Relaxed structures: PbSn2Te3

In PbSn2Te3, every Te atom was replaced by S or Se. Each began in the structure of PbSn2Te3, and the atoms and the lattice relaxed within its symmetry.

PbSn2Te3 (Immm), relaxed in r2SCAN (our DFT code):
{"group": "Immm", "cell": {"a": 4.542, "b": 6.426, "c": 13.65}, "sites": [["Pb", "2a", 0, 0, 0], ["Sn", "4i", 0, 0, 0.3343], ["Te", "2d", 0, 0.5, 0], ["Te", "4j", 0, 0.5, 0.3285]]}

PbSn2Te3 (Immm), relaxed in PBEsol (our DFT code):
{"group": "Immm", "cell": {"a": 4.483, "b": 6.341, "c": 13.466}, "sites": [["Pb", "2a", 0, 0, 0], ["Sn", "4i", 0, 0, 0.3346], ["Te", "2d", 0, 0.5, 0], ["Te", "4j", 0, 0.5, 0.3284]]}

PbSn2Te3 (Immm), relaxed in r2SCAN+rVV10 (our DFT code):
{"group": "Immm", "cell": {"a": 4.513, "b": 6.384, "c": 13.56}, "sites": [["Pb", "2a", 0, 0, 0], ["Sn", "4i", 0, 0, 0.3345], ["Te", "2d", 0, 0.5, 0], ["Te", "4j", 0, 0.5, 0.3285]]}

PbSn2Te3 (Immm), relaxed in LDA (CP2K):
{"group": "Immm", "cell": {"a": 4.446, "b": 6.284, "c": 13.343}, "sites": [["Pb", "2a", 0, 0, 0], ["Sn", "4i", 0, 0, 0.3344], ["Te", "2d", 0, 0.5, 0], ["Te", "4j", 0, 0.5, 0.3297]]}

PbSn2S3 (Immm), relaxed in r2SCAN (our DFT code):
{"group": "Immm", "cell": {"a": 4.144, "b": 5.867, "c": 12.443}, "sites": [["Pb", "2a", 0, 0, 0], ["S", "2d", 0, 0.5, 0], ["S", "4j", 0, 0.5, 0.3277], ["Sn", "4i", 0, 0, 0.3338]]}

PbSn2S3 (Immm), relaxed in PBEsol (our DFT code):
{"group": "Immm", "cell": {"a": 4.095, "b": 5.798, "c": 12.293}, "sites": [["Pb", "2a", 0, 0, 0], ["S", "2d", 0, 0.5, 0], ["S", "4j", 0, 0.5, 0.3277], ["Sn", "4i", 0, 0, 0.3341]]}

PbSn2S3 (Immm), relaxed in r2SCAN+rVV10 (our DFT code):
{"group": "Immm", "cell": {"a": 4.121, "b": 5.836, "c": 12.377}, "sites": [["Pb", "2a", 0, 0, 0], ["S", "2d", 0, 0.5, 0], ["S", "4j", 0, 0.5, 0.3276], ["Sn", "4i", 0, 0, 0.334]]}

PbSn2S3 (Immm), relaxed in LDA (CP2K):
{"group": "Immm", "cell": {"a": 4.051, "b": 5.734, "c": 12.16}, "sites": [["Pb", "2a", 0, 0, 0], ["S", "2d", 0, 0.5, 0], ["S", "4j", 0, 0.5, 0.3288], ["Sn", "4i", 0, 0, 0.3341]]}

PbSn2Se3 (Immm), relaxed in r2SCAN (our DFT code):
{"group": "Immm", "cell": {"a": 4.289, "b": 6.072, "c": 12.884}, "sites": [["Pb", "2a", 0, 0, 0], ["Se", "2d", 0, 0.5, 0], ["Se", "4j", 0, 0.5, 0.3282], ["Sn", "4i", 0, 0, 0.3341]]}

PbSn2Se3 (Immm), relaxed in PBEsol (our DFT code):
{"group": "Immm", "cell": {"a": 4.238, "b": 6.001, "c": 12.732}, "sites": [["Pb", "2a", 0, 0, 0], ["Se", "2d", 0, 0.5, 0], ["Se", "4j", 0, 0.5, 0.3282], ["Sn", "4i", 0, 0, 0.3344]]}

PbSn2Se3 (Immm), relaxed in r2SCAN+rVV10 (our DFT code):
{"group": "Immm", "cell": {"a": 4.264, "b": 6.037, "c": 12.81}, "sites": [["Pb", "2a", 0, 0, 0], ["Se", "2d", 0, 0.5, 0], ["Se", "4j", 0, 0.5, 0.3282], ["Sn", "4i", 0, 0, 0.3342]]}

PbSn2Se3 (Immm), relaxed in LDA (CP2K):
{"group": "Immm", "cell": {"a": 4.192, "b": 5.933, "c": 12.589}, "sites": [["Pb", "2a", 0, 0, 0], ["Se", "2d", 0, 0.5, 0], ["Se", "4j", 0, 0.5, 0.3293], ["Sn", "4i", 0, 0, 0.3342]]}
